Relaxed structures: GaAl3B2P6

One point defect at a time was put into GaAl3B2P6: Al vacancy (site 1 of 3); Al-on-P antisite (next to 2 Al and 2 B); Cu interstitial. The perfect cell has 36 atoms. Its lattice was held, and the atoms relaxed.

A neutral Al vacancy (site 1 of 3) in GaAl3B2P6 (C2), 36-atom cell, relaxed in r2SCAN:
35
Lattice="5.1113 0 5.1124 -2.546 7.9954 5.1028 -2.546 -7.9954 5.1028" pbc="T T T"
Al 0.003 -2.637 2.553
B 2.495 -0.026 2.629
P -0.984 1.017 3.541
P 1.315 -1.188 3.85
P -1.322 -3.99 3.88
Al -2.33 2.557 4.9
B 0.086 -0.033 5.036
B 5.031 -0.033 5.183
Al -0.21 -5.438 5.309
P 1.314 1.082 6.349
P -1.217 4.005 6.329
P 1.239 -4.029 6.44
P 3.803 -1.188 6.369
P -1.246 -1.033 6.355
P -1.556 -6.979 6.668
B 2.622 -0.026 7.589
Al -0.016 -2.526 7.695
B -2.543 0.049 7.656
Al -0.013 2.533 7.659
P -1.388 -3.996 8.807
P 1.296 -1.016 8.925
P 1.332 3.967 8.881
P 1.257 -6.913 8.972
P -3.84 -1.033 8.956
P -1.362 1.142 9.018
Al 0.013 -5.303 10.212
Ga -2.475 -2.503 10.164
B 0.013 0.065 10.212
Ga 0.013 5.309 10.212
Ga 2.501 -2.503 10.259
P 1.388 1.142 11.406
P -1.27 -1.016 11.499
P 1.414 -3.996 11.617
Al 0.041 -2.526 12.728
Al 0.038 2.533 12.765

A neutral Al vacancy (site 1 of 3) in GaAl3B2P6 (C2), 36-atom cell, relaxed in PBEsol:
35
Lattice="5.086 0 5.0851 -2.5336 7.9926 5.0757 -2.5336 -7.9926 5.0757" pbc="T T T"
Al 0.003 -2.642 2.539
B 2.483 -0.028 2.618
P -0.947 1.001 3.492
P 1.313 -1.182 3.835
P -1.329 -3.979 3.873
Al -2.289 2.546 4.845
B 0.09 -0.033 5.011
B 5.002 -0.033 5.153
Al -0.239 -5.447 5.31
P 3.779 -1.182 6.329
P -1.237 -1.009 6.325
P 1.315 1.074 6.31
P -1.198 4.014 6.281
P 1.224 -4.024 6.418
P -1.58 -6.992 6.663
B 2.609 -0.028 7.546
B -2.53 0.058 7.615
Al -0.018 2.521 7.618
Al -0.032 -2.524 7.675
P -1.44 -4.035 8.707
P 1.335 3.969 8.821
P 1.244 -6.919 8.93
P -3.824 -1.009 8.905
P 1.286 -0.995 8.884
P -1.369 1.142 8.981
Ga -2.45 -2.493 10.088
Al 0.013 -5.271 10.158
Ga 2.475 -2.493 10.227
B 0.013 0.077 10.158
Ga 0.013 5.289 10.158
P 1.394 1.141 11.334
P -1.261 -0.995 11.432
P 1.465 -4.035 11.608
Al 0.057 -2.524 12.64
Al 0.043 2.521 12.698

A neutral Al-on-P antisite (next to 2 Al and 2 B) in GaAl3B2P6 (C2), 36-atom cell, relaxed in r2SCAN:
36
Lattice="5.1113 0 5.1124 -2.546 7.9954 5.1028 -2.546 -7.9954 5.1028" pbc="T T T"
Al 0.037 -2.463 2.567
Al -0.087 2.53 2.622
P 1.277 -0.963 3.823
P -1.214 -3.908 3.861
P -1.448 1.114 3.985
Ga -2.547 -2.517 5.122
Ga 2.518 -2.438 5.094
Ga 0.002 5.371 5.144
B -0.029 0.038 5.155
P 1.282 -3.977 6.299
P -1.293 -6.894 6.392
P -1.23 -1.118 6.417
P 3.841 -1.028 6.386
P 1.315 1.104 6.375
P -1.27 4.008 6.465
Al 0.007 -2.635 7.637
B 2.517 0.003 7.693
Al -0.002 2.521 7.698
B -2.445 -0.101 7.767
P 1.469 -6.887 8.766
P -1.272 -4.052 8.94
P 1.251 -1.148 8.892
P -1.265 0.981 8.931
P 1.22 4.084 8.916
P -3.778 -1.154 8.967
Al 0.107 -5.468 10.135
B -0.088 -0.098 10.104
B -5.04 -0.001 10.172
Al -2.527 2.523 10.168
Al 2.355 2.762 10.39
P 1.293 -4.005 11.483
P -1.284 -1.123 11.456
Al 1.282 0.691 11.5
Al 0.224 2.774 12.589
B -2.499 0.032 12.708
Al 0.019 -2.548 12.751

A neutral Al-on-P antisite (next to 2 Al and 2 B) in GaAl3B2P6 (C2), 36-atom cell, relaxed in PBEsol:
36
Lattice="5.086 0 5.0851 -2.5336 7.9926 5.0757 -2.5336 -7.9926 5.0757" pbc="T T T"
Al 0.043 -2.45 2.55
Al -0.101 2.518 2.615
P -1.208 -3.888 3.847
P 1.272 -0.936 3.801
P -1.458 1.102 3.977
Ga -2.54 -2.5 5.101
Ga 2.5 -2.423 5.067
B -0.031 0.047 5.126
Ga -0.001 5.356 5.123
P 1.277 -3.975 6.26
P 3.822 -1.008 6.35
P 1.318 1.094 6.335
P -1.292 -6.903 6.359
P -1.222 -1.099 6.386
P -1.272 3.994 6.435
Al 0.004 -2.635 7.596
B -2.421 -0.112 7.739
B 2.506 0.006 7.653
Al 0.008 2.52 7.66
P 1.488 -6.901 8.695
P 1.24 -1.133 8.844
P -1.267 -4.059 8.892
P -3.749 -1.145 8.923
P -1.256 0.975 8.884
P 1.214 4.094 8.872
B -0.101 -0.111 10.042
Al 0.125 -5.479 10.064
B -5.013 -0.001 10.114
Al -2.52 2.522 10.11
Al 2.311 2.74 10.355
P 1.287 -4.003 11.418
P -1.283 -1.114 11.39
Al 1.256 0.655 11.46
Al 0.251 2.776 12.505
B -2.483 0.036 12.636
Al 0.024 -2.539 12.681

A neutral Cu interstitial in GaAl3B2P6 (C2), 36-atom cell, relaxed in r2SCAN:
37
Lattice="5.1113 0 5.1124 -2.546 7.9954 5.1028 -2.546 -7.9954 5.1028" pbc="T T T"
Al -0.052 2.541 2.544
Al 0.019 -2.542 2.553
P -1.266 -3.971 3.831
P 1.274 -1.041 3.816
P -1.286 1.061 3.832
Ga -2.546 -2.526 5.103
Ga 2.58 -2.485 5.071
B 0.007 -0.007 5.107
Al -2.546 2.559 5.103
B -2.546 7.94 5.103
Al 2.569 2.535 5.158
P -1.32 -6.951 6.335
P 1.315 -4.002 6.351
P -1.26 -1.088 6.385
P 3.841 -1.088 6.402
P 1.28 1.059 6.398
P -1.261 4.005 6.378
B 0.01 -7.935 7.659
Cu 0.01 -5.499 7.659
Al 0.01 -2.564 7.659
B -2.536 -0.014 7.652
B 2.556 -0.014 7.665
Al 0.01 2.553 7.659
P -3.821 -1.088 8.916
P 1.28 -1.088 8.933
P -1.26 1.059 8.92
P 1.28 4.005 8.94
P 1.339 -6.951 8.983
P -1.296 -4.002 8.966
Ga -2.56 -2.485 10.246
B 0.013 -0.007 10.211
Al -2.55 2.535 10.159
P 1.285 -3.971 11.487
P -1.255 -1.041 11.502
P 1.306 1.061 11.486
Al 0 -2.542 12.765
Al 0.072 2.541 12.774

A neutral Cu interstitial in GaAl3B2P6 (C2), 36-atom cell, relaxed in PBEsol:
37
Lattice="5.086 0 5.0851 -2.5336 7.9926 5.0757 -2.5336 -7.9926 5.0757" pbc="T T T"
Al 0.024 -2.537 2.538
Al -0.058 2.537 2.531
P -1.26 -3.963 3.813
P 1.268 -1.022 3.794
P -1.282 1.04 3.812
Ga 2.568 -2.474 5.039
Ga -2.534 -2.516 5.076
B 0.005 -0.007 5.082
Al 2.555 2.531 5.134
Al -2.534 2.551 5.076
B -2.534 7.928 5.076
P -1.314 -6.96 6.302
P 1.32 -4.002 6.308
P -1.252 4.002 6.341
P -1.251 -1.078 6.353
P 3.823 -1.075 6.366
P 1.273 1.041 6.364
B 0.009 -7.925 7.618
Cu 0.009 -5.485 7.618
Al 0.009 -2.573 7.618
B -2.523 -0.016 7.612
B 2.542 -0.016 7.624
Al 0.009 2.546 7.618
P 1.333 -6.96 8.935
P -1.301 -4.002 8.928
P -3.804 -1.075 8.871
P 1.27 -1.078 8.883
P -1.254 1.041 8.872
P 1.271 4.002 8.895
Al -2.536 2.531 10.102
Ga -2.549 -2.474 10.197
B 0.013 -0.007 10.155
P 1.279 -3.963 11.423
P -1.249 -1.022 11.442
P 1.301 1.04 11.424
Al -0.005 -2.537 12.698
Al 0.077 2.537 12.705
